Relaxed structures: Li4PH

In Li4PH, one P atom in 4 was replaced by C or O. All runs used one cell of 24 atoms, in which the atoms and the lattice relaxed.

Li4PH (C2/c), relaxed in PBEsol (VASP):
{"group": "C2/c", "cell": {"a": 7.439, "b": 12.088, "c": 5.26, "beta": 134.97}, "sites": [["H", "4e", 0, 0.3752, 0.75], ["Li", "8f", 0.1343, 0.2971, 0.6072], ["Li", "8f", 0.2228, 0.0471, 0.8383], ["P", "4e", 0, 0.1251, 0.25]]}

C substituting for P in Li4PH (C2/c), 1 in 4, spin-polarized, relaxed in PBEsol (VASP):
24
Lattice="-2.276 2.6446 5.7849 2.276 -2.6446 5.7849 5.0406 5.7762 0" pbc="T T T"
Li 1.282 2.148 1.95
Li 3.759 3.628 1.95
P 2.092 0.1 2.868
P 2.949 5.677 2.868
Li 3.914 1.453 3.786
Li 1.127 4.323 3.786
Li -0.326 1.209 3.969
Li 5.366 4.567 3.969
Li 1.884 0.859 5.268
Li 3.157 4.917 5.268
H 2.52 2.888 5.574
C 0 0 5.974
Li -1.133 1.738 6.571
Li 3.96 2.337 6.619
Li 1.081 3.439 6.619
Li 6.173 4.038 6.571
Li 0.994 0.827 7.723
Li 4.047 4.949 7.723
H 2.285 0.311 8.977
H 2.755 5.465 8.977
Li 0.968 1.31 10.334
Li 4.073 4.466 10.334
H 0 0 11.19
P 2.52 2.888 11.538
